Relaxed structures: PaSO

Films of PaSO with (110) faces were cut to different thicknesses. Each has the bulk's composition, and bare surfaces. The in-plane lattice was held at the bulk's, and all atoms relaxed.

The (110) surface of PaSO (F-43m), 4.2 Å film, relaxed in r2SCAN:
6
Lattice="6.0274 0 0 0 4.262 0 0 0 15.1078" pbc="T T F"
S 4.436 0 5.879
O 1.65 0 6.97
Pa 2.955 2.131 7.023
Pa 5.969 0 8.085
O 4.664 2.131 8.138
S 1.422 2.131 9.228

The (110) surface of PaSO (F-43m), 4.2 Å film, relaxed in PBEsol:
6
Lattice="5.9617 0 0 0 4.2156 0 0 0 15.1078" pbc="T T F"
S 4.389 0 5.899
O 1.64 0 6.964
Pa 2.914 2.108 7.024
Pa 5.895 0 8.084
O 4.621 2.108 8.144
S 1.408 2.108 9.208

The (110) surface of PaSO (F-43m), 6.3 Å film, relaxed in r2SCAN:
9
Lattice="6.0274 0 0 0 4.262 0 0 0 17.2155" pbc="T T F"
S 4.892 0 6.023
Pa 2.883 2.131 6.638
O 2.167 0 6.698
Pa 5.352 0 8.608
S 0.962 2.131 8.608
O 3.94 2.131 8.608
O 2.167 0 10.518
Pa 2.883 2.131 10.577
S 4.892 0 11.193

The (110) surface of PaSO (F-43m), 6.3 Å film, relaxed in PBEsol:
9
Lattice="5.9617 0 0 0 4.2156 0 0 0 17.2155" pbc="T T F"
S 4.8 0 6.083
O 2.069 0 6.569
Pa 2.846 2.108 6.676
Pa 5.379 0 8.608
S 1.017 2.108 8.608
O 3.984 2.108 8.608
Pa 2.846 2.108 10.54
O 2.069 0 10.646
S 4.8 0 11.132

The (110) surface of PaSO (F-43m), 8.4 Å film, relaxed in r2SCAN:
12
Lattice="6.0274 0 0 0 4.262 0 0 0 19.3233" pbc="T T F"
S 4.375 0 5.555
O 1.624 0 6.727
Pa 2.949 2.131 6.688
O 4.736 2.131 7.729
Pa 5.906 0 7.837
S 1.505 2.131 9.003
S 4.519 0 10.321
Pa 2.893 2.131 11.487
O 1.722 0 11.595
Pa 5.963 0 12.635
O 4.638 2.131 12.596
S 1.361 2.131 13.769

The (110) surface of PaSO (F-43m), 8.4 Å film, relaxed in PBEsol:
12
Lattice="5.9617 0 0 0 4.2156 0 0 0 19.3233" pbc="T T F"
S 4.334 0 5.61
Pa 2.906 2.108 6.724
O 1.627 0 6.753
O 4.684 2.108 7.771
Pa 5.839 0 7.871
S 1.476 2.108 9.012
S 4.457 0 10.311
Pa 2.858 2.108 11.452
O 1.704 0 11.552
Pa 5.887 0 12.599
O 4.608 2.108 12.57
S 1.353 2.108 13.713

The (110) surface of PaSO (F-43m), 10.5 Å film, relaxed in r2SCAN:
15
Lattice="6.0274 0 0 0 4.262 0 0 0 21.4311" pbc="T T F"
S 4.291 0 5.812
Pa 2.719 2.131 6.832
O 1.546 0 6.876
Pa 5.815 0 8.035
O 4.197 2.131 8.344
S 1.211 2.131 9.031
O 2.798 0 10.716
S 5.478 0 10.716
Pa 3.393 2.131 10.716
S 1.211 2.131 12.4
O 4.197 2.131 13.087
Pa 5.815 0 13.396
O 1.546 0 14.555
Pa 2.719 2.131 14.599
S 4.291 0 15.619

The (110) surface of PaSO (F-43m), 10.5 Å film, relaxed in PBEsol:
15
Lattice="5.9617 0 0 0 4.2156 0 0 0 21.4311" pbc="T T F"
S 4.216 0 5.869
O 1.497 0 6.903
Pa 2.675 2.108 6.885
Pa 5.712 0 8.087
O 4.185 2.108 8.365
S 1.2 2.108 9.079
O 2.809 0 10.716
S 5.478 0 10.716
Pa 3.417 2.108 10.716
S 1.2 2.108 12.352
O 4.185 2.108 13.066
Pa 5.712 0 13.344
O 1.497 0 14.528
Pa 2.675 2.108 14.546
S 4.216 0 15.562
